FeCo2Ni2 (C2/m)

The starting structure is that of Ni (Fm-3m), with 1/5 of the Ni replaced by Fe and 2/5 of the Ni replaced by Co in one ordered arrangement.

Structure relaxed by PBEsol in a DFT program. Also run on that structure: r2SCAN. Relaxed separately: the machine-learned potential MACE-MPA-0.

Computing times, on virtual CPUs of a shared Intel Xeon (Granite Rapids) server
Method | k-points | One run
PBEsol | 15×15×15 | 84 s on 16 CPUs
r2SCAN | 15×15×15 | 1.8 min on 16 CPUs
MACE-MPA-0 | n/a | under 1 s on 1 CPU
One run is the wall time to compute the 5-atom cell from scratch, at fixed geometry with those k-points, plus any analysis of its bands, orbitals and charges, which differs between methods.

The density of states is a broadened average over interpolated bands, and can be 20% or more from the value at the Fermi level itself. The spins were started parallel, and another order may lie lower.

The crystal is monoclinic (C2/m). Its primitive cell in POSCAR format:
FeCo2Ni2
1.0
0 -2.4596 0
-4.0684 1.2298 0.0019
-1.107 1.2298 -5.2773
Fe Co Ni
1 2 2
Direct
0 0.5 0.5
0.1988 0.0975 0.3001
0.8012 0.9025 0.6999
0.4002 0.7008 0.0997
0.5998 0.2992 0.9003

Property | Method and value
Formation energy (eV/atom) | PBEsol gives 0.004, MACE-MPA-0 gives −0.008
Spin moment per atom (μB) | PBEsol gives 1.41, r2SCAN gives 1.56
Volume per atom (Å³) | PBEsol gives 10.56, MACE-MPA-0 gives 11.13
Bulk modulus (GPa) | MACE-MPA-0 gives 187
Density of states at E_F (states/eV per atom) | PBEsol gives 1.04, r2SCAN gives 0.89

It has no band gap in PBEsol, and the states at the Fermi level are mainly Co d and Ni d.

At 0 K, MACE-MPA-0 finds no imaginary vibration in a supercell of 80 atoms.